Computed properties of Sc4CoNi3 (P4/mmm)

The starting structure is a calculated one from the Alexandria database (agm005945444).

PBEsol: plane-wave DFT, gave the structure
HSE06: hybrid DFT, at the PBEsol geometry
PET-OMat-S: machine-learned potential, relaxed for itself
r2SCAN: meta-GGA DFT, relaxed for itself

Computing times, on virtual CPUs of a shared AMD EPYC server
Method | k-points | One run
PBEsol | 12×12×3 | 62 s on 1 CPU
r2SCAN | 12×12×3 | 56 s on 2 CPUs
HSE06 | 11×11×3 | 74 s on 12 CPUs
PET-OMat-S | n/a | under 1 s on 1 CPU
One run is the wall time to compute the 8-atom cell from scratch, at fixed geometry with those k-points, plus any analysis of its bands, orbitals and charges, which differs between methods.

PBEsol: This metal's shear constants change too much with the k-mesh or smearing to give. HSE06 tends to make a metal's bands too wide and its moments too large, so a GGA is often nearer to measurement. The density of states is a broadened average over interpolated bands, and can be 20% or more from the value at the Fermi level itself. Bulk Sc4CoNi3 was computed with parallel spins. At its relaxed geometry under PBEsol, one antiparallel start ends within 15 meV per magnetic atom, so the true order is left open.

data_Sc4CoNi3
_symmetry_space_group_name_H-M 'P4/mmm'
_symmetry_Int_Tables_number 123
_cell_length_a 3.108
_cell_length_b 3.108
_cell_length_c 12.479
_cell_angle_alpha 90
_cell_angle_beta 90
_cell_angle_gamma 90
loop_
_atom_site_label
_atom_site_fract_x
_atom_site_fract_y
_atom_site_fract_z
Sc1 0 0 0.1223
Sc2 0 0 0.3745
Co1 0.5 0.5 0
Ni1 0.5 0.5 0.5
Ni2 0.5 0.5 0.2492

Property | PBEsol | HSE06 | PET-OMat-S | r2SCAN
Formation energy (eV/atom) | −0.464 | n/a | −0.465 | n/a
Spin moment per atom (μB) | 0.04 | 0.19 | n/a | 0.15
Volume per atom (Å³) | 15.06 | n/a | 15.70 | n/a
Bulk modulus (GPa) | 120 | n/a | 107 | n/a
Density of states at E_F (states/eV per atom) | 0.64 | 0.40 | n/a | 0.55
Highest phonon at Γ (cm⁻¹) | 305 | n/a | 278 | n/a

It has no band gap in PBEsol. It has none in HSE06 either.

At 0 K, PBEsol finds no imaginary vibration at the zone centre.